Relaxed structures: SiGe

In SiGe, every Ge atom was replaced by C or Sn. Each began in the structure of SiGe, and the atoms and the lattice relaxed within its symmetry.

SiGe (Iba2), relaxed in rSCAN (VASP):
{"group": "Iba2", "cell": {"a": 6.797, "b": 6.805, "c": 6.805}, "sites": [["Ge", "8c", 0.1518, 0.1051, 0.8506], ["Si", "8c", 0.147, 0.4038, 0.6494]]}

SiC (Iba2), relaxed in PBEsol (VASP):
{"group": "Iba2", "cell": {"a": 5.378, "b": 5.499, "c": 5.376}, "sites": [["C", "8c", 0.0806, 0.3757, 0.6499], ["Si", "8c", 0.1176, 0.1766, 0.3501]]}

SiC (Iba2), relaxed in rSCAN (VASP):
{"group": "Iba2", "cell": {"a": 5.389, "b": 5.508, "c": 5.387}, "sites": [["C", "8c", 0.0826, 0.1269, 0.1511], ["Si", "8c", 0.1144, 0.322, 0.8489]]}

SiSn (Iba2), relaxed in rSCAN (VASP):
{"group": "Iba2", "cell": {"a": 7.334, "b": 7.342, "c": 7.358}, "sites": [["Si", "8c", 0.0893, 0.3647, 0.852], ["Sn", "8c", 0.1128, 0.1593, 0.148]]}
